Relaxed structures: CaPbZr2O6

In CaPbZr2O6, every Ca atom was replaced by Sr or Ba. Each began in the structure of CaPbZr2O6, and the atoms and the lattice relaxed within its symmetry.

SrPbZr2O6 (Amm2), held on the lattice of CaPbZr2O6, relaxed in PBEsol (Quantum ESPRESSO):
{"group": "Amm2", "cell": {"a": 4.08, "b": 8.09, "c": 8.33}, "sites": [["O", "2b", 0.5, 0, 0.3203], ["O", "2b", 0.5, 0, 0.7381], ["O", "4d", 0, 0.2329, 0.2812], ["O", "4e", 0.5, 0.1986, 0.013], ["Pb", "2a", 0, 0, 0.4749], ["Sr", "2a", 0, 0, 0.9755], ["Zr", "4e", 0.5, 0.2484, 0.2474]]}
